Relaxed structures: Ta3NbC4

Films of Ta3NbC4 with (110) faces were cut to different thicknesses. Each has the bulk's composition, and bare surfaces. Indices refer to the conventional cell of the ordered crystal (P4/mmm). On the cubic axes of the simpler crystal in which Nb and Ta aren't told apart, (110) is of the type {100}. The in-plane lattice was held at the bulk's, and all atoms relaxed.

The (110) surface of Ta3NbC4 (P4/mmm), 4.5 Å film, relaxed in PBE (GPAW):
16
Lattice="8.9625 0 0 0 4.4752 0 0 0 15.2378" pbc="T T F"
C 2.251 0 6.487
C 6.712 0 6.487
C 0 2.238 6.462
C 4.481 2.238 6.478
Nb 0 0 6.606
Ta 4.481 0 6.606
Ta 2.23 2.238 6.605
Ta 6.732 2.238 6.605
Ta 2.23 0 8.632
Ta 6.732 0 8.632
Nb 0 2.238 8.632
Ta 4.481 2.238 8.632
C 0 0 8.776
C 4.481 0 8.76
C 2.251 2.238 8.751
C 6.712 2.238 8.751

The (110) surface of Ta3NbC4 (P4/mmm), 6.7 Å film, relaxed in PBE (GPAW):
24
Lattice="8.9625 0 0 0 4.4752 0 0 0 17.4755" pbc="T T F"
C 2.256 0 6.418
C 6.707 0 6.418
C 0 2.238 6.392
C 4.481 2.238 6.407
Nb 0 0 6.645
Ta 4.481 0 6.644
Ta 2.236 2.238 6.646
Ta 6.727 2.238 6.646
C 0 0 8.738
Ta 2.215 0 8.738
C 4.481 0 8.738
Ta 6.747 0 8.738
Nb 0 2.238 8.738
C 2.244 2.238 8.738
Ta 4.481 2.238 8.738
C 6.718 2.238 8.738
Nb 0 0 10.83
Ta 4.481 0 10.831
Ta 2.236 2.238 10.83
Ta 6.727 2.238 10.83
C 2.256 0 11.058
C 6.707 0 11.058
C 0 2.238 11.083
C 4.481 2.238 11.069

The (110) surface of Ta3NbC4 (P4/mmm), 9.0 Å film, relaxed in PBE (GPAW):
32
Lattice="8.9625 0 0 0 4.4752 0 0 0 19.7133" pbc="T T F"
C 2.249 0 6.446
C 6.713 0 6.446
C 0 2.238 6.434
C 4.481 2.238 6.443
Nb 0 0 6.63
Ta 4.481 0 6.636
Ta 2.237 2.238 6.634
Ta 6.725 2.238 6.634
C 0 0 8.672
C 4.481 0 8.69
C 2.246 2.238 8.688
C 6.717 2.238 8.688
Ta 2.223 0 8.807
Ta 6.739 0 8.807
Nb 0 2.238 8.811
Ta 4.481 2.238 8.81
Nb 0 0 10.903
Ta 4.481 0 10.903
Ta 2.223 2.238 10.907
Ta 6.739 2.238 10.907
C 2.246 0 11.026
C 6.717 0 11.026
C 0 2.238 11.041
C 4.481 2.238 11.024
Ta 2.237 0 13.08
Ta 6.725 0 13.08
Nb 0 2.238 13.083
Ta 4.481 2.238 13.077
C 0 0 13.279
C 4.481 0 13.271
C 2.249 2.238 13.268
C 6.713 2.238 13.268

The (110) surface of Ta3NbC4 (P4/mmm), 11.2 Å film, relaxed in PBE (GPAW):
40
Lattice="8.9625 0 0 0 4.4752 0 0 0 21.9511" pbc="T T F"
C 2.258 0 6.436
C 6.705 0 6.436
C 0 2.238 6.392
C 4.481 2.238 6.436
Nb 0 0 6.616
Ta 4.481 0 6.626
Ta 2.236 2.238 6.623
Ta 6.727 2.238 6.623
C 0 0 8.73
Ta 2.21 0 8.74
C 4.481 0 8.731
Ta 6.752 0 8.74
Nb 0 2.238 8.723
C 2.247 2.238 8.731
C 6.716 2.238 8.731
Ta 4.481 2.238 8.753
Nb 0 0 10.976
C 2.254 0 10.976
Ta 4.481 0 10.976
C 6.708 0 10.976
C 0 2.238 10.976
Ta 2.224 2.238 10.976
C 4.481 2.238 10.976
Ta 6.739 2.238 10.976
C 0 0 13.222
Ta 2.21 0 13.211
C 4.481 0 13.22
Ta 6.752 0 13.211
Nb 0 2.238 13.228
C 2.247 2.238 13.22
Ta 4.481 2.238 13.198
C 6.716 2.238 13.22
Nb 0 0 15.335
Ta 4.481 0 15.325
Ta 2.236 2.238 15.328
Ta 6.727 2.238 15.328
C 2.258 0 15.515
C 6.705 0 15.515
C 4.481 2.238 15.515
C 0 2.238 15.559
